Ti5SiO12 (P1)

This crystal was built from SiO2 (C2/c) by replacing 83.3% of the Si by Ti in an ordered pattern.

VASP relaxed the cell in PBEsol, with PBE PAW potentials (O, Si, Ti_sv), a 520 eV cutoff, Gaussian smearing of 0.02 eV. That geometry also served for the hybrid HSE06 (VASP). A copy was also relaxed with the machine-learned potential MACE-MPA-0.

Computing times, on virtual CPUs of a shared Intel Xeon server
Method | k-points | One run
PBEsol (VASP) | 4×4×4 | 4.5 min on 6 CPUs
r2SCAN (VASP) | 4×4×4 | 8.2 min on 6 CPUs
HSE06 (VASP) | 3×3×3 | 34 min on 16 CPUs
MACE-MPA-0 | n/a | under 1 s on 1 CPU
One run is the wall time to compute the 18-atom cell from scratch, at fixed geometry with those k-points, plus any analysis of its bands, orbitals and charges, which differs between methods.

The relaxed crystal lies within 0.1 Å of the higher symmetry Cm. In a test of crystals so near a higher symmetry, about one in twenty had stopped over 1 meV per atom short of its minimum.

The crystal is triclinic (P1). Its primitive cell in POSCAR format:
Ti5SiO12
1.0
0.0173 -5.3901 0.0262
-7.7613 2.7194 0.07
-1.4976 2.7351 -7.6178
O Ti Si
12 5 1
Direct
0.7284 0.0608 0.7634
0.2912 0.9548 0.2247
0.9092 0.4414 0.7364
0.1222 0.5618 0.2701
0.7298 0.7638 0.0588
0.2898 0.2243 0.9567
0.9087 0.7374 0.4394
0.1227 0.2691 0.5637
0.3394 0.2723 0.2754
0.606 0.7035 0.7004
0.7489 0.2124 0.2142
0.2018 0.7985 0.7967
0.0182 0.2496 0.7569
0.0188 0.7562 0.249
0.5656 0.833 0.8311
0.8988 0.6677 0.6657
0.084 0.3283 0.3303
0.4164 0.1652 0.167

At 0 K, MACE-MPA-0 finds almost no stiffness against one strain. Its PBEsol energy of mixing from SiO2 and TiO2 in the C2/c structure is +3 meV/atom.

Method | Band gap (eV) | Formation energy (eV/atom) | Volume per atom (Å³) | Harmonic-mean electron mass (m_e)
PBEsol | 3.45 | −3.007 | 17.69 | 1.713
HSE06 | 5.14 | n/a | n/a | n/a
MACE-MPA-0 | n/a | −3.127 | 18.92 | n/a

In PBEsol the gap is nearly direct; the valence edge is mainly O p; the conduction edge is mainly Ti d. The force field rigid-ion Morse disagrees on the volume per atom, giving 15.79 Å³.